Relaxed structures: CoFe

Biaxial strain was applied to CoFe in the (111) plane. Positive strain is tensile. The atoms and the rest of the lattice relaxed, so that the only stress is the imposed one.

CoFe (Pm-3m), -1% biaxial strain in the (111) plane, spin-polarized, relaxed in r2SCAN (our DFT code):
{"group": "R-3m", "cell": {"a": 3.973, "c": 4.94}, "sites": [["Co", "3b", 0, 0, 0.5], ["Fe", "3a", 0, 0, 0]]}

CoFe (Pm-3m), -1% biaxial strain in the (111) plane, spin-polarized, relaxed in PBEsol (our DFT code):
{"group": "R-3m", "cell": {"a": 3.923, "c": 4.883}, "sites": [["Co", "3b", 0, 0, 0.5], ["Fe", "3a", 0, 0, 0]]}

CoFe (Pm-3m), -1% biaxial strain in the (111) plane, spin-polarized, relaxed in HSE06 (our DFT code):
{"group": "R-3m", "cell": {"a": 4.015, "c": 4.993}, "sites": [["Co", "3b", 0, 0, 0.5], ["Fe", "3a", 0, 0, 0]]}

CoFe (Pm-3m), -2% biaxial strain in the (111) plane, spin-polarized, relaxed in r2SCAN (our DFT code):
{"group": "R-3m", "cell": {"a": 3.933, "c": 4.968}, "sites": [["Co", "3b", 0, 0, 0.5], ["Fe", "3a", 0, 0, 0]]}

CoFe (Pm-3m), -2% biaxial strain in the (111) plane, spin-polarized, relaxed in PBEsol (our DFT code):
{"group": "R-3m", "cell": {"a": 3.884, "c": 4.916}, "sites": [["Co", "3b", 0, 0, 0.5], ["Fe", "3a", 0, 0, 0]]}

CoFe (Pm-3m), -2% biaxial strain in the (111) plane, spin-polarized, relaxed in HSE06 (our DFT code):
{"group": "R-3m", "cell": {"a": 3.975, "c": 5.019}, "sites": [["Co", "3b", 0, 0, 0.5], ["Fe", "3a", 0, 0, 0]]}

CoFe (Pm-3m), -3% biaxial strain in the (111) plane, spin-polarized, relaxed in r2SCAN (our DFT code):
{"group": "R-3m", "cell": {"a": 3.893, "c": 5.001}, "sites": [["Co", "3b", 0, 0, 0.5], ["Fe", "3a", 0, 0, 0]]}

CoFe (Pm-3m), -3% biaxial strain in the (111) plane, spin-polarized, relaxed in PBEsol (our DFT code):
{"group": "R-3m", "cell": {"a": 3.844, "c": 4.952}, "sites": [["Co", "3b", 0, 0, 0.5], ["Fe", "3a", 0, 0, 0]]}

CoFe (Pm-3m), -3% biaxial strain in the (111) plane, spin-polarized, relaxed in LDA (GPAW):
{"group": "R-3m", "cell": {"a": 3.8, "c": 4.902}, "sites": [["Co", "3b", 0, 0, 0.5], ["Fe", "3a", 0, 0, 0]]}

CoFe (Pm-3m), -3% biaxial strain in the (111) plane, spin-polarized, relaxed in HSE06 (our DFT code):
{"group": "R-3m", "cell": {"a": 3.934, "c": 5.053}, "sites": [["Co", "3b", 0, 0, 0.5], ["Fe", "3a", 0, 0, 0]]}

CoFe (Pm-3m), -3% biaxial strain in the (111) plane, other dimensions held, spin-polarized, relaxed in r2SCAN (our DFT code):
{"group": "R-3m", "cell": {"a": 3.893, "c": 4.915}, "sites": [["Co", "3b", 0, 0, 0.5], ["Fe", "3a", 0, 0, 0]]}

CoFe (Pm-3m), -3% biaxial strain in the (111) plane, other dimensions held, spin-polarized, relaxed in PBEsol (our DFT code):
{"group": "R-3m", "cell": {"a": 3.844, "c": 4.853}, "sites": [["Co", "3b", 0, 0, 0.5], ["Fe", "3a", 0, 0, 0]]}

CoFe (Pm-3m), -3% biaxial strain in the (111) plane, other dimensions held, spin-polarized, relaxed in HSE06 (our DFT code):
{"group": "R-3m", "cell": {"a": 3.934, "c": 4.968}, "sites": [["Co", "3b", 0, 0, 0.5], ["Fe", "3a", 0, 0, 0]]}
